Computed properties of TaNbPt2S6Se2 (Cm)

This crystal was derived from NbPtS3Se (Pm; itself made from PtS2 by substitution) by replacing 50% of the Nb by Ta in an ordered pattern.

We optimised the atoms and lattice with plane-wave r2SCAN+D3(BJ) in our DFT code, keeping the symmetry. For comparison we relaxed it with the hybrid HSE06+D3(BJ) (our DFT code) and rVV10 (our DFT code).

Computing times, on virtual CPUs of a shared AMD EPYC server
Method | k-points | One run
r2SCAN+D3(BJ) (our DFT code) | 6×6×6 | 3.3 min on 1 CPU
rVV10 (our DFT code) | 6×6×6 | 98 s on 1 CPU
TPSS (VASP) | 6×6×6 | not given
SCAN+rVV10 (VASP) | 6×6×6 | not given
HSE06+D3(BJ) (our DFT code) | 6×6×6 | 97 s on 8 CPUs
PBEsol+DMFT (w2dynamics) | 6×6×6 | not given
One run is the wall time to compute the 12-atom cell from scratch, at fixed geometry with those k-points, plus any analysis of its bands, orbitals and charges, which differs between methods. DMFT's k-points and times are for primitive cells, which can have fewer atoms, and one run covers its bands and all the iterations of its loop.

The formation energy's elemental references include the S8 molecule. HSE06+D3(BJ) (our DFT code): In tests on layered crystals, this functional made a layer's own lattice about 1% too small, and put the layers about 3% too close. HSE06+D3(BJ) tends to make a metal's bands too wide and its moments too large, so a GGA is often nearer to measurement. The density of states is a broadened average over interpolated bands, and can be 20% or more from the value at the Fermi level itself.

Monoclinic, Cm (No. 8), with a = 11.415 Å, b = 6.955 Å, c = 8.172 Å, β = 133.6°
S 2a (0.8000, 0, 0.836), 2a (0.3026, 0, 0.840), 4b (0.4165, 0.248, 0.638), 2a (0.7266, 0, 0.157), 2a (0.2265, 0, 0.157)
Se 4b (0.0484, 0.250, 0.342)
Ta 2a (0.5164, 0, 0.553)
Nb 2a (0.0191, 0, 0.557)
Pt 4b (0.2395, 0.250, 0.970)

At 0 K, rVV10 finds no imaginary vibration at the zone centre.

Property | Method and value
Formation energy (eV/atom) | r2SCAN+D3(BJ) gives −0.747, HSE06+D3(BJ) gives −0.741, rVV10 gives −0.667
Volume per atom (Å³) | r2SCAN+D3(BJ) gives 19.57, HSE06+D3(BJ) gives 18.08, rVV10 gives 20.39
Bulk modulus (GPa) | rVV10 gives 49
Density of states within 0.4 eV of E_F (states/eV per atom) | r2SCAN+D3(BJ) gives 0.41, HSE06+D3(BJ) gives 0.23, rVV10 gives 0.42
Shear modulus (GPa) | rVV10 gives 29
Debye temperature from elasticity (K) | rVV10 gives 249

It has no band gap in r2SCAN+D3(BJ). It has none in HSE06+D3(BJ) either. Dynamical mean-field theory (PBEsol+DMFT in w2dynamics; U = 3 eV and J = 0.48 eV on Nb d; a static U of 3 eV on S p and 3 eV on Se p) describes the paramagnet at 600 K. Such results depend on U and J, and some true Mott insulators stay metals. The paramagnet is a Fermi liquid. It has a mass enhancement of 1.1 and no large unscreened d moment.